Computed properties of LaScCu2O4 (P-3m1)

This crystal was modelled from YScCu2O4 (P-3m1) by replacing Y by La.

How was it computed?
Structure relaxed by r2SCAN in our DFT code. Also run on that structure: the hybrid HSE06 (VASP) and the hybrid HISS+SOC (our DFT code). Relaxed separately: PBEsol (our DFT code).

Computing times, on virtual CPUs of a shared AMD EPYC server
Method | k-points | One run
r2SCAN (our DFT code) | 9×9×2 | 20 s on 1 CPU
PBEsol (our DFT code) | 9×9×2 | 14 s on 1 CPU
HSE06 (VASP) | 5×5×1 | not given
HISS+SOC (our DFT code) | 5×5×1 | 2.7 min on 2 CPUs
HSE06+BSE (VASP) | 9×9×2 | not given
One run is the wall time to compute the 8-atom cell from scratch, at fixed geometry with those k-points, plus any analysis of its bands, orbitals and charges, which differs between methods. The time of a method with +BSE in its name includes its semilocal bands and screening, but not the run whose gap it borrows.

HISS is a doubly range-separated hybrid on PBE, with exact exchange only at middle range.

Where are the atoms?
{"space_group": "P-3m1 (No. 164)", "abc_angstrom": [3.549, 3.549, 11.362], "angles": [90, 90, 120], "sites": [["O", "2d", 0.3333, 0.6667, 0.1053], ["O", "2d", 0.3333, 0.6667, 0.4227], ["Sc", "1b", 0, 0, 0.5], ["Cu", "2d", 0.3333, 0.6667, 0.2643], ["La", "1a", 0, 0, 0]]}

La has 6 O at 2.37 Å; Sc has 6 O at 2.23 Å.

What does the calculation predict?
Band gap (eV): r2SCAN gives 2.48, HSE06 gives 3.58, PBEsol gives 2.20, HISS+SOC gives 4.14
Formation energy (eV/atom): r2SCAN gives −2.402, PBEsol gives −2.228
Volume per atom (Å³): r2SCAN gives 15.49, PBEsol gives 15.23
Mean static permittivity: r2SCAN gives 22.7, PBEsol gives 24.1
Bulk modulus (GPa): PBEsol gives 120
Harmonic-mean electron mass (m_e): r2SCAN gives 1.044, PBEsol gives 0.965
Mean electronic permittivity: r2SCAN gives 5.15, PBEsol gives 5.66
Shear modulus (GPa): PBEsol gives 26
Debye temperature from elasticity (K): PBEsol gives 308
Highest TO phonon at Γ (cm⁻¹): r2SCAN gives 720, PBEsol gives 716

In r2SCAN the gap is direct; the valence edge is mainly Cu d and O p; the conduction edge is mainly Sc d.

What is known of its stability?
At 0 K, r2SCAN finds no imaginary vibration at the zone centre.